Relaxed structures: CdFe2O4

Shear strain was applied to CdFe2O4 between [110] and [001]. The strain is the decrease of the right angle between them, in hundredths of a radian. Indices refer to the conventional cell of the ordered crystal (I41/amd). On the cubic axes of the simpler crystal in which Fe and Cd aren't told apart, [001] is of the type <100> and [110] is of the type <100>. Only the atoms relaxed in the strained cells.

CdFe2O4 (I41/amd), +1.5% shear strain between [110] and [001], spin-polarized, relaxed in r2SCAN (VASP):
{"group": "C2/c", "cell": {"a": 8.659, "b": 8.659, "c": 6.138, "beta": 134.0}, "sites": [["Cd", "4e", 0, 0.1224, 0.75], ["Fe", "4b", 0, 0.5, 0], ["Fe", "4d", 0.25, 0.25, 0.5], ["O", "8f", 0.0022, 0.2665, 0.0383], ["O", "8f", 0.2132, 0.4827, 0.4601]]}

CdFe2O4 (I41/amd), +1.5% shear strain between [110] and [001], spin-polarized, relaxed in PBEsol (VASP):
{"group": "C2/c", "cell": {"a": 8.521, "b": 8.521, "c": 6.126, "beta": 133.2}, "sites": [["Cd", "4e", 0, 0.1223, 0.75], ["Fe", "4b", 0, 0.5, 0], ["Fe", "4d", 0.25, 0.25, 0.5], ["O", "8f", 0.0014, 0.2672, 0.0385], ["O", "8f", 0.2122, 0.4819, 0.4594]]}

CdFe2O4 (I41/amd), +3% shear strain between [110] and [001], spin-polarized, relaxed in r2SCAN (VASP):
{"group": "C2/c", "cell": {"a": 8.66, "b": 8.659, "c": 6.092, "beta": 133.56}, "sites": [["Cd", "4e", 0, 0.1199, 0.75], ["Fe", "4b", 0, 0.5, 0], ["Fe", "4d", 0.25, 0.25, 0.5], ["O", "8f", 0.0024, 0.2663, 0.0381], ["O", "8f", 0.2129, 0.4825, 0.4598]]}

CdFe2O4 (I41/amd), +3% shear strain between [110] and [001], spin-polarized, relaxed in PBEsol (VASP):
{"group": "C2/c", "cell": {"a": 8.522, "b": 8.521, "c": 6.08, "beta": 132.75}, "sites": [["Cd", "4e", 0, 0.1196, 0.75], ["Fe", "4b", 0, 0.5, 0], ["Fe", "4d", 0.25, 0.25, 0.5], ["O", "8f", 0.001, 0.2669, 0.0378], ["O", "8f", 0.2118, 0.4815, 0.4585]]}

CdFe2O4 (I41/amd), +4.5% shear strain between [110] and [001], spin-polarized, relaxed in r2SCAN (VASP):
{"group": "C2/c", "cell": {"a": 8.661, "b": 8.659, "c": 6.045, "beta": 133.12}, "sites": [["Cd", "4e", 0, 0.1173, 0.75], ["Fe", "4b", 0, 0.5, 0], ["Fe", "4d", 0.25, 0.25, 0.5], ["O", "8f", 0.0022, 0.266, 0.0374], ["O", "8f", 0.2127, 0.4821, 0.4593]]}

CdFe2O4 (I41/amd), +4.5% shear strain between [110] and [001], spin-polarized, relaxed in PBEsol (VASP):
{"group": "C2/c", "cell": {"a": 8.523, "b": 8.521, "c": 6.033, "beta": 132.3}, "sites": [["Cd", "4e", 0, 0.1169, 0.75], ["Fe", "4b", 0, 0.5, 0], ["Fe", "4d", 0.25, 0.25, 0.5], ["O", "8f", 0.0003, 0.2666, 0.0365], ["O", "8f", 0.2116, 0.481, 0.4578]]}
